Relaxed structures: Ta2NbCN2

Films of Ta2NbCN2 with (010) faces were cut to different thicknesses. Each has the bulk's composition, and bare surfaces. Indices refer to the conventional cell of the ordered crystal (Amm2). On the hexagonal axes of the simpler crystal in which C and N aren't told apart, (010) is of the type {10-10}. The in-plane lattice was held at the bulk's, and all atoms relaxed.

Ta2NbCN2 (Amm2), relaxed in PBE (VASP):
{"group": "Amm2", "cell": {"a": 2.929, "b": 9.227, "c": 5.225}, "sites": [["C", "2a", 0, 0, 0.607], ["N", "4d", 0, 0.1963, 0.1938], ["Nb", "2a", 0, 0, 0.0064], ["Ta", "4e", 0.5, 0.1658, 0.4995]]}

The (010) surface of Ta2NbCN2 (Amm2), 4.6 Å film, relaxed in PBE (VASP):
6
Lattice="2.9295 0 0 0 5.2252 0 0 0 16.6217" pbc="T T F"
N 0 1.472 6.454
Ta 1.465 0.228 6.911
Nb 0 2.484 8.311
C 0 4.567 8.311
Ta 1.465 0.228 9.711
N 0 1.472 10.168

The (010) surface of Ta2NbCN2 (Amm2), 9.2 Å film, relaxed in PBE (VASP):
12
Lattice="2.9295 0 0 0 5.2252 0 0 0 21.2352" pbc="T T F"
N 0 1.52 6.475
Ta 1.465 0.266 6.922
Nb 0 2.528 8.305
C 0 4.627 8.291
Ta 1.465 5.178 9.854
N 0 1.557 10.118
N 0 4.17 11.117
Ta 1.465 2.565 11.382
C 0 2.014 12.944
Nb 0 5.141 12.93
Ta 1.465 2.879 14.313
N 0 4.132 14.761

The (010) surface of Ta2NbCN2 (Amm2), 13.8 Å film, relaxed in PBE (VASP):
18
Lattice="2.9295 0 0 0 5.2252 0 0 0 25.8488" pbc="T T F"
N 0 1.536 6.472
Ta 1.465 0.286 6.928
Nb 0 2.538 8.308
C 0 4.641 8.291
Ta 1.465 5.191 9.851
N 0 1.576 10.117
N 0 4.177 11.114
Ta 1.465 2.585 11.394
C 0 2.024 12.924
Nb 0 5.166 12.924
Ta 1.465 2.585 14.454
N 0 4.177 14.735
N 0 1.576 15.732
Ta 1.465 5.191 15.998
Nb 0 2.538 17.54
C 0 4.641 17.558
Ta 1.465 0.286 18.921
N 0 1.536 19.376

The (010) surface of Ta2NbCN2 (Amm2), 18.5 Å film, relaxed in PBE (VASP):
24
Lattice="2.9295 0 0 0 5.2252 0 0 0 30.4624" pbc="T T F"
N 0 1.551 6.474
Ta 1.465 0.299 6.927
Nb 0 2.546 8.314
C 0 4.648 8.287
Ta 1.465 5.197 9.85
N 0 1.581 10.12
N 0 4.181 11.111
Ta 1.465 2.591 11.398
C 0 2.03 12.926
Nb 0 5.17 12.924
Ta 1.465 2.591 14.457
N 0 4.191 14.733
N 0 1.578 15.729
Ta 1.465 5.204 16.005
Nb 0 2.557 17.539
C 0 4.643 17.536
Ta 1.465 5.204 19.065
N 0 1.568 19.352
N 0 4.194 20.343
Ta 1.465 2.584 20.612
Nb 0 5.158 22.148
C 0 2.036 22.176
Ta 1.465 2.912 23.536
N 0 4.163 23.988
